Trigonal YBi3Cr4O14 from first principles

The starting structure is that of PrBi3Ru4O14 (R-3m), with Ru replaced by Cr, and Pr replaced by Y.

Method
VASP relaxed the atoms and the lattice in PBE+U, with PBE PAW potentials (O, Cr_pv, Y_sv, Bi), a 520 eV cutoff, Gaussian smearing of 0.05 eV, U = 3.7 eV on Cr d and 4×4×4 k-points along the computed cell's own vectors. r2SCAN was run once at that geometry, with no U, from the same starting spins. Its potential for Cr has the 3p shell in the core. The spins are collinear and spin–orbit coupling is left out, so no moment has an orbital part. An atom's moment is the part within a sphere round it, so the atoms' moments needn't add up to the cell's. In a test, such moments on V to Ni lay typically 0.2 to 0.4 μB from measured ordered moments. In a test, a search of spin orders like the one below ended with antiparallel spins for three in four known antiferromagnets, and with parallel ones for seven in eight ferromagnets.

Computing times, on virtual CPUs of a shared Intel Xeon server
Method | k-points | Work | Runs | Total CPU time
PBE+U (VASP) | 4×4×4 | 1 cell of 22 atoms, relaxed | 8 | 4 h
r2SCAN (VASP) | 4×4×4 | 1 cell of 22 atoms, fixed geometry | 1 | 36 min
A total includes any relaxation, mostly from another method's geometry, and further runs for band edges, spin states, other properties or references, whose cells and meshes can differ.

A machine-learned potential finds that the relaxed structure, once disturbed, distorts and gains about 7 meV per atom or more. In a metal, r2SCAN tends to overstate moments. The PBE+U formation energy is against the pure elements, each relaxed by the same method but with no U on Cr. It includes the fitted corrections of Wang et al. (2021) that the Materials Project uses: −0.687 eV for each O and −1.999 eV for each Cr. In a test on known compounds, such values lay typically 0.05 eV per atom from measured enthalpies, and over 0.18 in one case of ten. It doesn't show whether the crystal is stable against other compounds.

Results
Net spin moment of the 22-atom cell: PBE+U gives 8.00 μB, r2SCAN gives 8.00 μB
Formation energy: PBE+U gives −2.128 eV/atom
Volume: PBE+U gives 12.11 Å³ per atom

In PBE+U the state given has parallel spins, and no gap or one of under 0.1 eV. Its spins started with sizes of 4 μB on Cr. The crystal was first relaxed from a start with parallel spins, and two other patterns of signs were then tried at that geometry. The first state is the one given. The nearest other had antiparallel spins that don't cancel, with a net moment of 4.37 μB for this cell, and lay 109 meV per atom of Cr above it. An order that wasn't tried may lie lower. The relaxation kept the symmetry of the atoms and their starting spins. Any distortions of under 0.02 Å were then averaged out.

Structure
The crystal is trigonal, R-3m (No. 166, hexagonal axes), with a = 7.221 Å, c = 17.706 Å. These and the sites are of the conventional cell, and the computed one has 22 atoms.

Element | Site | Position | Spin moment in PBE+U (μB) | Spin moment in r2SCAN (μB)
O | 6c | 0, 0, 0.3780 | −0.08 | −0.06
O | 18h | 0.2712, 0.1356, 0.0570 | −0.20 | −0.15
O | 18h | 0.1368, 0.2737, 0.1930 | −0.17 | −0.12
Cr | 3a | 0, 0, 0 | 2.62 | 2.42
Cr | 9d | 0, 1/2, 1/2 | 2.63 | 2.42
Y | 3b | 0, 0, 1/2 | 0.00 | 0.01
Bi | 9e | 0, 1/2, 0 | −0.02 | 0.02